Relaxed structures from a DFT study of P on O's site in YOF (R-3m)

They can include metastable forms and reference structures, such as a clean host or a free molecule. Learned potentials proposed many of the starting structures, and made any amorphous part.

A periodic cell (F22O21PY22, charge +1), relaxed in r2SCAN:
66
Lattice="7.5924 -6.5752 0 -7.5924 -2.1917 6.2998 -1.8981 -7.6711 -6.2998" pbc="T T T"
F -0.107 -8.726 -5.751
Y 3.649 -13.058 -4.593
Y 1.774 -9.813 -4.559
O 0.077 -11.137 -4.136
O 3.704 -10.88 -4.087
O 1.856 -7.641 -4.023
P -1.023 -8.739 -2.937
O -1.883 -10.235 -2.505
O 5.665 -9.837 -2.404
O -0.168 -6.41 -2.445
O 0.012 -13.22 -2.327
O -5.686 -9.883 -2.263
O 3.722 -6.623 -2.263
O -3.768 -6.465 -2.341
O 1.919 -9.835 -2.207
Y -0.024 -4.31 -1.874
Y 0.074 -11.077 -1.802
Y 3.787 -10.841 -1.762
Y -5.674 -7.687 -1.759
Y 1.683 -7.649 -1.759
Y -3.844 -10.992 -1.726
Y 5.659 -7.647 -1.737
Y -2.046 -7.242 -1.244
F -3.695 -8.741 -0.767
F 1.796 -5.487 -0.78
F -0.087 -2.277 -0.764
F 1.883 -12.113 -0.715
F -7.576 -8.695 -0.7
F -1.893 -12.194 -0.628
F -5.731 -12.083 -0.64
F 4.015 -8.782 -0.58
F -1.911 -5.169 -0.582
F -0.071 -8.204 -0.349
F -0.021 -10.793 0.538
F -3.811 -10.876 0.637
F 2.048 -7.674 0.647
F 3.771 -4.504 0.626
F -5.631 -7.708 0.653
F 0.017 -4.562 0.665
F -3.88 -4.418 0.674
F -1.621 -0.947 0.834
F -1.94 -14.564 0.872
F -2.051 -7.599 0.924
Y -0.029 -2.505 1.473
Y -7.502 -8.687 1.63
Y -1.955 -11.995 1.684
Y 3.791 -8.778 1.731
Y 1.889 -5.597 1.698
Y -5.691 -5.425 1.689
Y -3.837 -8.779 1.814
Y -0.003 -8.777 1.804
Y -1.961 -5.489 1.851
O -7.596 -6.489 2.128
O -1.964 -3.329 2.236
O -1.912 -9.844 2.306
O 1.894 -9.833 2.288
O -3.879 -6.567 2.348
O 3.827 -6.609 2.314
O -0.033 -6.604 2.35
O -5.726 -5.44 3.979
O -0.001 -8.789 4.072
O -1.942 -5.483 4.052
Y -3.873 -6.599 4.583
Y -0.014 -6.605 4.574
Y -5.69 -3.282 4.551
F -1.933 -7.667 5.586

A periodic cell (F44O43PY44, charge +5), relaxed in r2SCAN:
132
Lattice="-1.8981 -1.0959 12.5995 -11.3886 2.1917 -6.2998 3.7962 -10.9587 -6.2998" pbc="T T T"
O -6.781 -8.059 -9.345
O -7.64 -4.36 -8.616
Y -3.654 -8.917 -7.999
Y -5.765 -5.292 -8.01
F -5.194 -7.396 -7.445
Y -7.374 -8.644 -7.25
F -1.913 -9.927 -6.993
F -9.493 -3.293 -7.011
F -7.657 -6.526 -6.912
F -2.151 -5.632 -5.799
F -0.177 -8.676 -5.741
F -5.616 -5.482 -5.65
F -3.788 -8.722 -5.642
F -9.495 -5.447 -5.605
F -7.664 -2.164 -5.565
F -9.753 1.221 -5.481
F -7.541 -8.734 -5.179
Y 1.589 -9.687 -4.94
Y -0.088 -6.538 -4.607
Y -1.966 -9.855 -4.533
Y -3.819 -6.562 -4.462
Y -9.474 -3.322 -4.538
Y -5.688 -3.278 -4.538
Y -7.623 -0.02 -4.542
Y -7.585 -6.496 -4.426
O 1.814 -7.685 -4.057
O -1.912 -7.668 -3.976
O -7.575 -4.36 -3.966
O -3.8 -4.379 -3.979
O -5.722 -1.095 -4.009
O -5.664 -7.655 -3.944
O -9.618 -1.096 -3.914
P 3.267 -11.011 -3.399
O 2.231 -10.197 -2.462
O -1.902 -9.872 -2.251
O -3.781 -6.565 -2.25
O -0.01 -6.562 -2.318
O -5.688 -3.295 -2.27
O -1.916 -3.273 -2.308
O -7.568 -0.052 -2.297
O -3.822 0.02 -2.319
O -5.685 -9.877 -2.222
O -7.586 -6.555 -2.231
O -9.455 -3.337 -2.224
Y -9.509 -7.653 -1.761
Y 1.866 -7.54 -1.752
Y -0.047 -4.394 -1.812
Y -1.951 -1.109 -1.775
Y -5.659 -7.651 -1.721
Y -1.901 -7.66 -1.72
Y -7.544 -4.394 -1.664
Y -3.789 -4.372 -1.706
Y -9.325 -1.225 -1.669
Y -5.647 -1.134 -1.726
F 0.217 -8.858 -0.847
F 0 -2.242 -0.75
F -7.564 -8.749 -0.737
F -1.907 -5.467 -0.681
F -3.812 -2.183 -0.678
F -9.506 0.976 -0.67
F -3.782 -8.76 -0.645
F -9.52 -5.58 -0.61
F -5.675 -5.468 -0.632
F -7.552 -2.201 -0.644
F -1.812 -7.695 0.642
F 0.015 -4.46 0.614
F -1.926 -1.082 0.58
F 0.007 -10.952 0.663
F -9.534 -7.882 0.736
F -5.633 -7.628 0.675
F -7.597 -4.398 0.735
F -3.79 -4.343 0.73
F -9.468 -1.126 0.728
F -5.691 -1.106 0.743
Y -7.436 -8.64 1.48
Y -0.043 -2.434 1.462
Y 0.014 -8.755 1.722
Y -3.8 -8.749 1.733
Y -1.885 -5.504 1.71
Y -9.507 -5.445 1.722
Y -11.412 -2.173 1.732
Y -3.816 -2.174 1.724
Y -5.663 -5.444 1.768
Y -7.596 -2.201 1.792
Y -9.441 1.056 1.897
O -1.939 -9.838 2.26
O 1.885 -9.832 2.314
O -7.569 -6.599 2.333
O -3.761 -6.57 2.284
O 0.01 -6.558 2.298
O -9.501 -3.295 2.314
O -1.87 -3.291 2.29
O -11.392 -0.01 2.323
O -3.797 0.091 2.282
O -5.769 -9.81 2.359
O -5.686 -3.296 2.361
O -7.581 -0.006 2.351
O -0.278 -1.446 3.645
O -0.024 -8.743 3.976
O -1.864 -5.421 4.011
O -11.436 -2.203 3.966
O -3.794 -2.139 4.015
O -3.864 -8.723 4.076
O -5.693 -5.534 4.107
O -7.62 -2.176 4.069
Y -1.929 -9.83 4.477
Y -3.7 -6.512 4.533
Y -11.423 -0.008 4.548
Y 0.008 -6.593 4.55
Y -5.72 -3.274 4.609
Y -1.98 -3.263 4.567
Y -9.543 -3.235 4.58
Y -7.594 0 4.64
Y -3.865 -0.015 4.575
F 0.019 -3.931 5.382
F -0.089 -10.893 5.494
F -1.879 -7.605 5.596
F -7.661 -4.356 5.619
F -3.773 -4.351 5.591
F -5.692 -1.087 5.627
F -9.645 -1.069 5.697
F -1.682 -1.03 5.777
F 0.022 -6.431 6.905
F -5.724 -3.297 6.972
F -1.915 -3.279 6.982
F -7.679 0.002 7.021
Y -3.85 -4.36 8.019
Y -5.736 -1.091 8.024
Y -1.961 -1.117 8.12
O -1.979 -5.5 8.511
O -3.847 -2.191 8.575
O -1.938 -1.094 10.351

A periodic cell (F22O21PY22, charge +5), relaxed in r2SCAN:
66
Lattice="7.5924 -6.5752 0 -7.5924 -2.1917 6.2998 -1.8981 -7.6711 -6.2998" pbc="T T T"
F -0.18 -8.666 -5.505
Y 3.504 -12.975 -4.916
Y 1.796 -9.793 -4.509
O 1.926 -14.169 -4.004
O 3.684 -10.997 -4.043
O -0.084 -10.96 -3.892
O 1.788 -7.59 -3.883
P -2.029 -7.348 -3.431
O -1.934 -8.832 -2.891
O -0.77 -6.675 -2.696
O -3.289 -6.778 -2.576
O 5.693 -9.919 -2.369
O -5.679 -9.852 -2.289
O 1.972 -9.882 -2.253
O 0.028 -13.191 -2.233
O 3.82 -6.639 -2.23
Y 3.878 -10.929 -1.767
Y -5.689 -7.735 -1.796
Y 5.738 -7.703 -1.75
Y -0.017 -4.345 -1.841
Y 0.215 -11.085 -1.674
Y -3.959 -11.028 -1.622
Y 2.055 -7.785 -1.626
F 1.567 -5.7 -0.973
F 2.162 -12.188 -0.875
F -1.875 -11.471 -0.891
Y -1.857 -7.695 -0.903
F -7.531 -8.772 -0.763
F -0.025 -2.275 -0.754
F 3.899 -8.81 -0.663
F 0.004 -8.747 -0.651
F -5.79 -11.996 -0.599
F -3.673 -8.826 -0.626
F -1.917 -5.55 -0.541
F -1.895 -14.09 0.545
F 0.152 -10.995 0.642
F -5.555 -7.687 0.59
F 0.019 -4.464 0.637
F 3.522 -4.396 0.56
F 1.961 -7.677 0.717
F -3.735 -4.358 0.728
F -3.877 -10.963 0.775
F 5.817 -7.61 0.754
F -1.879 -7.707 1.17
Y -7.386 -8.597 1.441
Y -0.005 -2.412 1.501
Y -1.902 -12.042 1.685
Y -5.615 -5.438 1.737
Y 3.865 -8.768 1.756
Y 1.834 -5.513 1.788
Y -3.813 -8.835 1.881
Y 0.101 -8.826 1.857
Y -1.917 -5.444 1.896
O -7.519 -6.58 2.232
O -1.846 -9.932 2.301
O 1.982 -9.857 2.336
O -3.818 -6.599 2.328
O 0.009 -6.572 2.337
O -1.794 -3.281 2.423
O -5.72 -5.479 4.005
O 0.025 -8.785 4.056
O -1.949 -5.478 4.128
Y -3.879 -6.602 4.529
Y -0.01 -6.607 4.544
Y -5.687 -3.308 4.571
F -1.94 -7.681 5.518

A periodic cell (F44O43PY44, charge +5), relaxed in r2SCAN:
132
Lattice="-1.8981 -1.0959 12.5995 -11.3886 2.1917 -6.2998 3.7962 -10.9587 -6.2998" pbc="T T T"
P -7.613 -8.584 -9.74
O -6.351 -7.924 -8.987
O -7.605 -4.376 -8.624
Y -3.665 -8.848 -8.032
Y -5.715 -5.338 -8.047
F -4.169 -6.795 -7.259
Y -7.594 -8.771 -7.205
F -1.909 -9.871 -7.003
F -9.487 -3.294 -7.015
F -7.581 -6.632 -6.889
F -0.112 -8.719 -5.693
F -2.046 -5.558 -5.731
F -3.814 -8.795 -5.629
F -5.706 -5.452 -5.624
F -9.461 -5.449 -5.625
F -7.644 -2.169 -5.585
F -9.638 1.182 -5.532
F -7.593 -8.777 -5.144
Y 1.666 -9.685 -4.862
Y -3.822 -6.563 -4.556
Y -0.079 -6.531 -4.614
Y -7.608 -0.002 -4.56
Y -1.947 -9.85 -4.542
Y -9.477 -3.314 -4.532
Y -5.696 -3.265 -4.541
Y -7.581 -6.479 -4.436
O 1.835 -7.635 -4.061
O -5.671 -7.654 -3.99
O -1.917 -7.667 -4.012
O -3.814 -4.381 -4.003
O -5.723 -1.079 -4.005
O -7.59 -4.338 -3.943
O -9.573 -1.102 -3.939
O -11.422 0.911 -2.81
O 2.533 -10.08 -2.674
O -1.913 -9.863 -2.25
O -3.776 -6.561 -2.302
O -0.007 -6.576 -2.303
O -5.668 -3.264 -2.26
O -1.915 -3.286 -2.294
O -7.568 -0.007 -2.302
O -3.806 0.01 -2.3
O -5.686 -9.868 -2.243
O -7.573 -6.543 -2.237
O -9.482 -3.297 -2.214
Y -1.914 -7.651 -1.756
Y -9.491 -7.641 -1.754
Y -5.644 -7.64 -1.76
Y 1.896 -7.521 -1.766
Y -0.042 -4.4 -1.795
Y -7.553 -4.369 -1.668
Y -3.788 -4.379 -1.721
Y -9.32 -1.18 -1.69
Y -5.645 -1.107 -1.72
Y -1.939 -1.114 -1.742
F 0.352 -8.954 -0.904
F -7.554 -8.747 -0.756
F -3.778 -8.753 -0.68
F -9.514 -5.517 -0.653
F -1.914 -5.484 -0.677
F -5.658 -5.448 -0.66
F -7.55 -2.168 -0.65
F -0.013 -2.234 -0.733
F -9.544 1.103 -0.654
F -3.74 -2.142 -0.623
F -1.773 -7.723 0.605
F -5.604 -7.608 0.624
F 0.011 -4.457 0.628
F 0.007 -10.982 0.677
F -9.492 -7.727 0.688
F -7.59 -4.377 0.715
F -3.756 -4.327 0.738
F -9.48 -1.101 0.701
F -5.655 -1.063 0.732
F -1.781 -1.003 0.762
Y -7.37 -8.605 1.444
Y -0.009 -2.423 1.485
Y -3.747 -8.761 1.702
Y 0.031 -8.77 1.717
Y -1.888 -5.512 1.725
Y -9.487 -5.435 1.7
Y -5.644 -5.413 1.733
Y -3.796 -2.163 1.745
Y -11.407 -2.171 1.761
Y -7.592 -2.19 1.777
Y -9.431 1.054 1.874
O -1.893 -9.856 2.255
O -5.726 -9.785 2.313
O 1.888 -9.841 2.309
O -7.543 -6.583 2.291
O -3.765 -6.584 2.268
O 0.011 -6.569 2.295
O -9.502 -3.284 2.305
O -5.684 -3.258 2.316
O -1.834 -3.292 2.347
O -11.403 -0.023 2.33
O -7.575 -0.012 2.347
O -3.759 0.102 2.342
O -3.794 -8.772 4
O -0.002 -8.757 3.979
O -5.698 -5.467 4.023
O -1.912 -5.485 4.04
O -11.425 -2.205 3.993
O -3.836 -2.177 4.012
O -7.625 -2.179 4.051
Y -1.901 -9.846 4.492
Y -3.799 -6.591 4.536
Y -0.004 -6.618 4.541
Y -2.078 -3.367 4.594
Y -9.523 -3.251 4.577
Y -5.75 -3.284 4.588
Y -3.936 -0.06 4.59
Y -11.403 -0.014 4.556
Y -7.608 0 4.627
F -0.009 -3.704 5.297
F -0.051 -10.92 5.544
F -1.886 -7.662 5.603
F -7.64 -4.382 5.599
F -3.831 -4.386 5.606
F -5.712 -1.086 5.623
F -9.59 -1.075 5.666
F -1.857 -1.066 5.653
F 0.005 -6.38 6.869
F -5.725 -3.28 6.974
F -1.933 -3.281 6.981
F -7.649 0.007 7.008
Y -3.851 -4.382 8.032
Y -5.726 -1.101 8.037
Y -1.98 -1.134 8.168
O -1.956 -5.487 8.543
O -3.843 -2.208 8.614
O -1.929 -1.098 10.363

A periodic cell (F22O21PY22, charge +5), relaxed in HSE06:
66
Lattice="7.5924 -6.5752 0 -7.5924 -2.1917 6.2998 -1.8981 -7.6711 -6.2998" pbc="T T T"
F -0.186 -8.682 -5.535
Y 3.456 -13.003 -4.925
Y 1.814 -9.824 -4.535
O 3.685 -11.031 -4.058
O -0.069 -10.986 -3.937
O 1.83 -7.63 -3.922
P -2.015 -7.163 -3.477
O -1.975 -8.697 -3.15
O -0.733 -6.679 -2.664
O -3.28 -6.726 -2.595
O 5.703 -9.99 -2.325
O 1.989 -9.914 -2.285
O -0.053 -13.199 -2.247
Y 3.878 -11.003 -1.763
Y -5.755 -7.775 -1.813
Y 5.743 -7.754 -1.756
Y 0.003 -4.421 -1.83
Y 0.231 -11.093 -1.725
Y -3.977 -11.047 -1.695
Y 2.084 -7.813 -1.653
F -1.859 -10.485 -1.202
Y -1.875 -7.966 -1.033
F 1.619 -5.734 -0.967
F 2.129 -12.232 -0.926
F -7.545 -8.816 -0.775
F -0.009 -2.327 -0.767
F -3.837 -8.786 -0.697
F 3.905 -8.845 -0.69
F 0.105 -8.734 -0.672
F -5.778 -12.023 -0.636
F -1.935 -5.765 -0.543
F -1.868 -13.887 0.369
F 3.52 -4.422 0.531
F 0.061 -11.115 0.585
F -5.601 -7.671 0.597
F 0.001 -4.514 0.62
F -3.795 -11.026 0.696
F 2.004 -7.706 0.711
F 5.823 -7.613 0.742
F -3.749 -4.412 0.683
F -1.889 -7.822 1.047
Y -7.358 -8.638 1.429
Y -0.01 -2.449 1.469
Y 3.847 -8.814 1.728
Y -5.627 -5.503 1.73
Y -1.902 -12.104 1.766
Y 0.083 -8.888 1.814
Y 1.809 -5.551 1.768
Y -1.909 -5.514 1.817
Y -3.787 -8.87 1.859
O -1.853 -9.989 2.327
O 1.955 -9.926 2.288
O -0.001 -6.659 2.286
O -7.52 -6.641 2.257
O -3.795 -6.641 2.309
O 3.794 -6.513 2.303
O -1.818 -3.334 2.361
O -3.75 -8.857 4.041
O 0.03 -8.863 4.015
O -5.701 -5.535 3.984
O -3.814 -2.228 3.959
O -1.9 -5.495 4.091
Y -0.028 -6.711 4.484
Y -3.846 -6.632 4.495
Y -5.689 -3.373 4.529
F -1.925 -7.715 5.523

A periodic cell (F22O21PY22, charge +4, net moment 1 μB), relaxed in HSE06:
66
Lattice="7.5924 -6.5752 0 -7.5924 -2.1917 6.2998 -1.8981 -7.6711 -6.2998" pbc="T T T"
F -0.194 -8.58 -5.437
Y 3.424 -12.947 -4.974
Y -1.893 -9.987 -4.553
Y 1.829 -9.74 -4.507
O 1.903 -14.133 -4.007
O 3.679 -11.005 -4.047
O 0.011 -10.945 -3.983
O 1.839 -7.542 -3.885
P -2.128 -7.223 -3.536
O -0.803 -6.809 -2.788
O -3.342 -6.841 -2.572
O -0.004 -13.147 -2.288
O 5.674 -9.889 -2.325
O -5.641 -9.827 -2.304
O 1.948 -9.846 -2.261
O -1.846 -9.82 -2.207
Y 3.841 -10.91 -1.752
Y -5.721 -7.694 -1.813
Y -0.025 -4.256 -1.751
Y -3.805 -10.963 -1.699
Y 0.06 -11.005 -1.734
Y 5.768 -7.672 -1.739
Y 2.093 -7.753 -1.631
Y -1.856 -7.97 -1.073
F 1.468 -5.72 -0.995
F 2.134 -12.167 -0.918
F -7.489 -8.733 -0.761
F -1.902 -12.005 -0.672
F 3.897 -8.78 -0.677
F -0.005 -2.218 -0.67
F -5.752 -11.952 -0.589
F -3.815 -8.736 -0.576
F 0.13 -8.634 -0.589
F -1.871 -5.652 -0.635
F 3.491 -4.424 0.468
F -1.858 -14.234 0.595
F 0.125 -10.963 0.625
F -5.614 -7.575 0.623
F 2.017 -7.623 0.733
F 5.791 -7.535 0.746
F -3.767 -4.358 0.666
F 0.005 -4.369 0.697
F -3.825 -10.914 0.786
F -1.879 -7.728 1.017
Y -7.348 -8.557 1.445
Y -1.902 -12.056 1.709
Y -5.645 -5.41 1.745
Y 3.852 -8.744 1.76
Y 1.815 -5.485 1.769
Y -1.913 -5.44 1.783
Y -3.777 -8.792 1.879
Y 0.095 -8.782 1.865
O -1.826 -9.915 2.325
O 1.975 -9.834 2.339
O -7.54 -6.565 2.303
O -3.815 -6.564 2.292
O -0.009 -6.562 2.322
O -1.861 -3.268 2.328
O -5.712 -5.436 4.012
O -1.944 -5.426 4.023
O -3.743 -8.77 4.072
O 0.049 -8.751 4.065
Y -3.832 -6.518 4.472
Y -0.019 -6.527 4.544
Y -5.651 -3.27 4.575
F -1.934 -7.601 5.492

A periodic cell (F22O21PY22, charge +3), relaxed in HSE06:
66
Lattice="7.5924 -6.5752 0 -7.5924 -2.1917 6.2998 -1.8981 -7.6711 -6.2998" pbc="T T T"
F -0.192 -8.6 -5.442
Y 3.503 -12.941 -4.918
Y -1.896 -9.954 -4.471
Y 1.824 -9.742 -4.516
O 3.692 -10.946 -4.081
O 1.917 -14.145 -4.015
O 0.024 -10.95 -3.975
O 1.833 -7.547 -3.898
P -2.068 -7.204 -3.497
O -0.715 -6.695 -2.684
O -3.369 -6.692 -2.568
O 0.005 -13.174 -2.302
O 1.957 -9.856 -2.266
O 5.674 -9.89 -2.333
O -5.653 -9.845 -2.313
O -1.837 -9.975 -2.149
Y 3.86 -10.955 -1.778
Y -5.694 -7.707 -1.82
Y -0.049 -4.308 -1.759
Y -3.818 -11.005 -1.696
Y 0.08 -11.046 -1.726
Y 2.073 -7.755 -1.654
Y 5.764 -7.684 -1.738
Y -1.851 -8.038 -1.191
F 1.551 -5.684 -0.958
F 2.114 -12.17 -0.9
F -7.488 -8.754 -0.761
F -1.911 -12.048 -0.663
F 3.896 -8.769 -0.678
F -0.012 -2.229 -0.684
F -5.761 -11.967 -0.602
F -3.836 -8.741 -0.625
F 0.137 -8.665 -0.601
F -1.88 -5.592 -0.606
F -1.85 -14.185 0.526
F 3.541 -4.411 0.496
F 0.115 -10.962 0.622
F -5.637 -7.589 0.632
F 2.009 -7.631 0.726
F -3.789 -4.352 0.67
F 0.021 -4.362 0.711
F -3.832 -10.891 0.751
F 5.819 -7.548 0.771
F -1.895 -7.729 0.943
Y -7.416 -8.55 1.47
Y -1.904 -12.052 1.694
Y -5.65 -5.416 1.747
Y -3.787 -8.782 1.849
Y 0.074 -8.778 1.842
Y 3.849 -8.749 1.755
Y -1.912 -5.454 1.757
Y 1.832 -5.483 1.751
O -1.838 -9.907 2.316
O 1.955 -9.835 2.334
O -3.817 -6.569 2.29
O -0.009 -6.568 2.3
O -7.549 -6.534 2.284
O -1.872 -3.283 2.329
O -3.748 -8.783 4.05
O 0.037 -8.755 4.05
O -5.715 -5.454 4.008
O -1.949 -5.459 4.016
Y -3.842 -6.547 4.484
Y -0.019 -6.541 4.533
Y -5.672 -3.284 4.572
F -1.938 -7.629 5.513

A periodic cell (F22O21PY22, charge +2, net moment 1 μB), relaxed in HSE06:
66
Lattice="7.5924 -6.5752 0 -7.5924 -2.1917 6.2998 -1.8981 -7.6711 -6.2998" pbc="T T T"
F 0.031 -8.905 -5.637
Y 3.553 -12.913 -4.591
Y 1.813 -9.805 -4.536
P -1.942 -7.854 -4.059
O 3.73 -10.862 -3.992
O 1.917 -7.625 -4.005
O -0.11 -11.073 -3.925
O -1.854 -9.057 -2.945
O -5.691 -9.855 -2.291
O 5.705 -9.877 -2.337
O 1.843 -9.841 -2.319
O -3.802 -6.525 -2.294
O 0.033 -6.521 -2.266
O 0.044 -13.223 -2.217
Y -5.64 -7.694 -1.755
Y 0.044 -4.363 -1.811
Y -3.936 -11.042 -1.662
Y 0.13 -11.035 -1.699
Y 3.789 -10.892 -1.739
Y 1.895 -7.661 -1.72
Y 5.678 -7.696 -1.724
Y -1.861 -7.401 -1.434
F -1.893 -11.679 -0.906
F -3.586 -8.857 -0.756
F 0.043 -2.289 -0.773
F -5.689 -12.052 -0.71
F 1.936 -12.007 -0.691
F -0.164 -8.835 -0.714
F 3.675 -8.815 -0.736
F 1.958 -5.511 -0.675
F -7.561 -8.801 -0.603
F -1.955 -5.36 -0.626
F 5.606 -8.085 0.54
F -5.545 -7.657 0.613
F 0.004 -4.632 0.602
F -1.929 -14.144 0.679
F -3.825 -10.97 0.705
F 0.032 -10.975 0.695
F 1.835 -7.714 0.688
F 3.686 -4.29 0.719
F -1.88 -7.62 0.793
F -3.768 -4.364 0.768
Y -0.046 -2.61 1.435
Y -1.897 -12.016 1.748
Y 3.818 -8.794 1.747
Y -7.354 -8.588 1.697
Y -3.748 -8.794 1.774
Y 0.021 -8.803 1.788
Y 1.864 -5.578 1.789
Y -5.626 -5.419 1.753
Y -1.917 -5.554 1.881
O -1.877 -9.869 2.293
O 1.911 -9.849 2.329
O -3.794 -6.605 2.34
O 3.799 -6.58 2.26
O -7.52 -6.523 2.256
O 0.002 -6.616 2.383
O -1.827 -3.402 2.428
O -3.783 -8.807 4.004
O -5.658 -5.482 4.001
O -0.008 -8.793 4.059
O -1.9 -5.565 4.126
Y -3.826 -6.633 4.585
Y 0.018 -6.641 4.61
Y -5.691 -3.294 4.578
F -1.958 -7.766 5.739

A periodic cell (F22O21PY22, charge +1), relaxed in HSE06:
66
Lattice="7.5924 -6.5752 0 -7.5924 -2.1917 6.2998 -1.8981 -7.6711 -6.2998" pbc="T T T"
F -0.211 -8.663 -5.37
Y 3.442 -12.822 -4.883
Y -1.956 -10.048 -4.531
Y 1.776 -9.757 -4.545
O -0.029 -11.033 -4.004
O 3.694 -10.853 -4.035
O 1.919 -7.621 -4.005
P -2.314 -7.497 -3.832
O -3.444 -6.761 -2.66
O -5.661 -9.818 -2.353
O 0.017 -13.218 -2.285
O 1.849 -9.856 -2.316
O 5.715 -9.909 -2.311
O -1.83 -9.938 -2.204
O 0.073 -6.589 -2.206
Y 3.83 -10.914 -1.796
Y -5.661 -7.714 -1.819
Y 5.723 -7.721 -1.751
Y -3.784 -10.962 -1.704
Y 0.028 -11.034 -1.746
Y 1.948 -7.679 -1.727
Y 0.029 -4.392 -1.739
Y -1.677 -7.795 -1.41
F 2.138 -12.172 -0.902
F 3.73 -8.841 -0.797
F -1.886 -12.033 -0.704
F -7.532 -8.807 -0.664
F -3.759 -8.668 -0.686
F -2.004 -5.571 -0.66
F 1.924 -5.508 -0.685
F 0.105 -2.252 -0.694
F -5.771 -11.84 -0.63
F 0.094 -8.826 -0.569
F 5.616 -7.982 0.501
F 3.604 -4.172 0.513
F -1.946 -14.107 0.562
F 0.116 -11.058 0.633
F -3.773 -10.906 0.674
F 1.931 -7.686 0.716
F -5.682 -7.622 0.657
F -0.065 -4.464 0.66
F -3.811 -4.354 0.691
F -1.852 -7.716 0.83
Y -1.879 -12.063 1.706
Y -3.766 -8.799 1.746
Y 3.833 -8.765 1.715
Y -5.662 -5.464 1.738
Y 1.821 -5.519 1.732
Y 0.05 -8.795 1.81
Y -7.488 -8.655 1.762
Y -1.927 -5.503 1.781
O 3.776 -6.477 2.212
O -1.838 -9.916 2.277
O 1.922 -9.863 2.327
O -7.565 -6.553 2.312
O -3.797 -6.597 2.266
O -0.019 -6.588 2.322
O -1.907 -3.363 2.356
O -3.761 -8.793 3.977
O 0.007 -8.775 4.042
O -5.665 -5.488 3.978
O -1.936 -5.494 4.062
Y -3.83 -6.603 4.484
Y 0.01 -6.579 4.577
Y -5.681 -3.28 4.559
F -1.968 -7.716 5.563

A periodic cell (F22O21PY22, net moment 1 μB), relaxed in HSE06:
66
Lattice="7.5924 -6.5752 0 -7.5924 -2.1917 6.2998 -1.8981 -7.6711 -6.2998" pbc="T T T"
F 0.235 -8.855 -5.764
Y 1.844 -9.793 -4.557
Y 3.515 -12.915 -4.536
P -1.92 -7.686 -4.351
O -0.025 -11.05 -4.014
O 3.743 -10.836 -3.974
O 1.974 -7.615 -3.987
O -1.916 -9.797 -2.384
O -0.012 -13.167 -2.276
O 5.7 -9.867 -2.291
O -5.677 -9.832 -2.3
O 1.813 -9.834 -2.333
O -3.869 -6.515 -2.286
O 0.036 -6.528 -2.294
Y -0.035 -10.934 -1.76
Y 0.015 -4.364 -1.762
Y -3.784 -10.96 -1.729
Y 3.76 -10.909 -1.723
Y -5.7 -7.659 -1.744
Y 1.896 -7.661 -1.724
Y 5.705 -7.684 -1.702
Y -1.908 -7.614 -1.652
F -5.573 -12.074 -0.785
F 3.653 -8.816 -0.754
F 1.861 -11.985 -0.689
F -1.899 -11.918 -0.736
F -3.755 -8.757 -0.696
F -0.043 -8.735 -0.683
F -1.947 -5.494 -0.699
F 1.928 -5.495 -0.681
F 0.074 -2.273 -0.678
F -7.546 -8.733 -0.629
F 5.561 -8.073 0.527
F -1.929 -14.029 0.604
F -5.573 -7.589 0.637
F -0.039 -4.562 0.631
F -3.792 -10.923 0.699
F 0.003 -10.92 0.694
F -1.893 -7.675 0.708
F 1.879 -7.695 0.694
F -3.793 -4.388 0.694
F 3.699 -4.282 0.655
Y -1.897 -12.021 1.745
Y 3.805 -8.787 1.749
Y -7.314 -8.58 1.734
Y -5.651 -5.413 1.74
Y -0.061 -2.543 1.664
Y -3.726 -8.777 1.768
Y 0.023 -8.791 1.774
Y -1.917 -5.568 1.789
Y 1.851 -5.551 1.755
O -1.868 -9.855 2.314
O 1.914 -9.852 2.309
O -3.796 -6.589 2.316
O -0.002 -6.625 2.325
O 3.748 -6.573 2.268
O -7.536 -6.485 2.289
O -1.942 -3.428 2.35
O -3.761 -8.773 4.022
O -1.858 -5.559 4.036
O -5.662 -5.477 4.003
O 0.018 -8.787 4.059
Y -3.786 -6.582 4.567
Y 0.013 -6.599 4.61
Y -5.656 -3.295 4.588
F -1.944 -7.735 5.725

A periodic cell (F22O21PY22, charge -1), relaxed in HSE06:
66
Lattice="7.5924 -6.5752 0 -7.5924 -2.1917 6.2998 -1.8981 -7.6711 -6.2998" pbc="T T T"
F 0.26 -8.901 -5.77
Y 3.559 -12.944 -4.53
Y 1.85 -9.808 -4.536
P -1.911 -7.654 -4.37
O -0.011 -11.045 -3.995
O 3.754 -10.838 -3.964
O 1.975 -7.629 -3.985
O -0.012 -13.173 -2.267
O -1.913 -9.905 -2.309
O 5.695 -9.862 -2.272
O -5.684 -9.843 -2.29
O 1.822 -9.841 -2.316
O -3.907 -6.499 -2.265
O 0.075 -6.506 -2.27
Y -1.907 -7.659 -1.778
Y -3.779 -10.978 -1.719
Y -0.032 -10.951 -1.737
Y 3.763 -10.922 -1.717
Y -5.697 -7.667 -1.739
Y 1.893 -7.662 -1.724
Y 5.712 -7.678 -1.681
Y 0.008 -4.365 -1.742
F -5.564 -12.095 -0.79
F 1.849 -11.987 -0.653
F -1.897 -11.919 -0.718
F -3.76 -8.755 -0.706
F 3.644 -8.818 -0.746
F -0.041 -8.735 -0.695
F -1.939 -5.51 -0.703
F 1.945 -5.486 -0.654
F 0.064 -2.265 -0.686
F -7.533 -8.737 -0.641
F 5.534 -8.071 0.53
F -1.937 -13.929 0.559
F -5.58 -7.597 0.648
F -3.795 -10.92 0.702
F -0.003 -10.908 0.709
F -1.892 -7.685 0.744
F 1.87 -7.696 0.698
F -0.036 -4.524 0.65
F -3.793 -4.392 0.698
F 3.718 -4.285 0.665
Y -7.357 -8.6 1.746
Y -0.05 -2.468 1.734
Y -1.9 -12.024 1.756
Y -3.73 -8.773 1.765
Y 0.011 -8.779 1.768
Y 3.805 -8.787 1.761
Y -1.907 -5.562 1.773
Y 1.86 -5.535 1.762
Y -5.66 -5.421 1.754
O -1.874 -9.854 2.328
O 1.907 -9.856 2.315
O -3.797 -6.582 2.321
O 0.008 -6.613 2.323
O 3.743 -6.584 2.273
O -7.544 -6.478 2.302
O -1.95 -3.42 2.356
O -3.767 -8.774 4.02
O 0.016 -8.783 4.045
O -1.85 -5.562 4.024
O -5.661 -5.479 4.014
Y -3.781 -6.584 4.572
Y 0.013 -6.605 4.628
Y -5.669 -3.294 4.606
F -1.964 -7.716 5.691
